Relaxed structures: ZnGeAs2

In ZnGeAs2, every Ge atom was replaced by Si or Sn. Each began in the structure of ZnGeAs2, and the atoms and the lattice relaxed within its symmetry.

ZnGeAs2 (I-42d), relaxed in LDA (SIESTA):
{"group": "I-42d", "cell": {"a": 5.624, "c": 11.144}, "sites": [["As", "8d", 0.2466, 0.75, 0.125], ["Ge", "4b", 0, 0, 0.5], ["Zn", "4a", 0, 0, 0]]}

ZnSiAs2 (I-42d), held on the lattice of ZnGeAs2, relaxed in PBEsol (VASP):
{"group": "I-42d", "cell": {"a": 5.661, "c": 11.199}, "sites": [["As", "8d", 0.2388, 0.75, 0.625], ["Si", "4b", 0, 0, 0.5], ["Zn", "4a", 0, 0, 0]]}

ZnSiAs2 (I-42d), held on the lattice of ZnGeAs2, relaxed in PBE (ABINIT):
{"group": "I-42d", "cell": {"a": 5.75, "c": 11.366}, "sites": [["As", "8d", 0.2362, 0.75, 0.625], ["Si", "4b", 0, 0, 0.5], ["Zn", "4a", 0, 0, 0]]}

ZnSiAs2 (I-42d), held on the lattice of ZnGeAs2, relaxed in LDA (SIESTA):
{"group": "I-42d", "cell": {"a": 5.624, "c": 11.144}, "sites": [["As", "8d", 0.2402, 0.75, 0.625], ["Si", "4b", 0, 0, 0.5], ["Zn", "4a", 0, 0, 0]]}
